Relaxed structures: AgCuIn4

Films of AgCuIn4 with (110) faces were cut to different thicknesses. Each has the bulk's composition, and bare surfaces. Indices refer to the conventional cell of the ordered crystal (Cmme). On the tetragonal axes of the simpler crystal in which Cu and Ag aren't told apart, (110) is of the type {112}. The in-plane lattice was held at the bulk's, and all atoms relaxed.

The (110) surface of AgCuIn4 (Cmme), 4.7 Å film, relaxed in PBEsol:
12
Lattice="9.6296 0 0 0 5.4364 0 0 0 16.8376" pbc="T T F"
In 7.325 0.562 6.758
In 3.909 4.686 6.927
In 0.66 4.728 6.952
Ag 4.91 1.918 7.246
Cu 9.497 1.927 7.485
In 7.283 3.401 8.312
In 2.347 1.945 8.525
Cu 0.132 3.419 9.353
Ag 4.72 3.428 9.591
In 8.97 0.618 9.886
In 5.721 0.66 9.91
In 2.304 4.783 10.08

The (110) surface of AgCuIn4 (Cmme), 7.0 Å film, relaxed in PBEsol:
18
Lattice="9.6296 0 0 0 5.4364 0 0 0 19.1794" pbc="T T F"
In 7.405 0.688 6.563
In 3.939 4.725 7.022
Ag 4.894 1.967 7.143
In 0.765 4.757 7.28
Cu 9.589 2.014 7.518
In 7.285 3.475 7.914
In 2.361 1.94 8.712
In 5.698 0.623 9.59
In 8.644 0.623 9.59
Ag 4.765 3.341 9.59
Cu 9.587 3.341 9.59
In 2.361 4.742 10.468
In 7.285 3.207 11.265
Cu 9.589 4.668 11.661
In 0.765 1.925 11.899
Ag 4.894 4.715 12.036
In 3.939 1.957 12.157
In 7.405 0.558 12.617

The (110) surface of AgCuIn4 (Cmme), 9.4 Å film, relaxed in PBEsol:
24
Lattice="9.6296 0 0 0 5.4364 0 0 0 21.5211" pbc="T T F"
In 7.391 0.644 6.727
In 3.902 4.71 7.084
Ag 4.899 1.911 7.196
In 0.72 4.741 7.279
Cu 9.536 1.985 7.64
In 7.294 3.441 7.9
In 2.366 1.947 8.597
Ag 4.82 3.364 9.528
In 5.751 0.618 9.659
Cu 9.574 3.393 9.655
In 8.704 0.589 9.769
In 2.34 4.756 10.288
In 7.29 3.263 11.233
In 0.925 1.993 11.752
In 3.879 1.965 11.862
Cu 0.055 4.626 11.866
Ag 4.809 4.655 11.993
In 7.264 0.636 12.924
In 2.335 4.578 13.621
Cu 0.094 0.597 13.881
In 8.91 3.277 14.242
Ag 4.731 0.671 14.325
In 5.727 3.309 14.437
In 2.239 1.939 14.794
